Relaxed structures: Cs3BrI2

In Cs3BrI2, every Cs atom was replaced by Na, K, Rb or Tl. Each began in the structure of Cs3BrI2, and the atoms and the lattice relaxed within its symmetry.

Rb3BrI2 (P4/mmm), held on the lattice of Cs3BrI2, relaxed in PBEsol (VASP):
{"group": "P4/mmm", "cell": {"a": 4.423, "c": 13.3}, "sites": [["Br", "1c", 0.5, 0.5, 0], ["I", "2h", 0.5, 0.5, 0.329], ["Rb", "1b", 0, 0, 0.5], ["Rb", "2g", 0, 0, 0.1575]]}
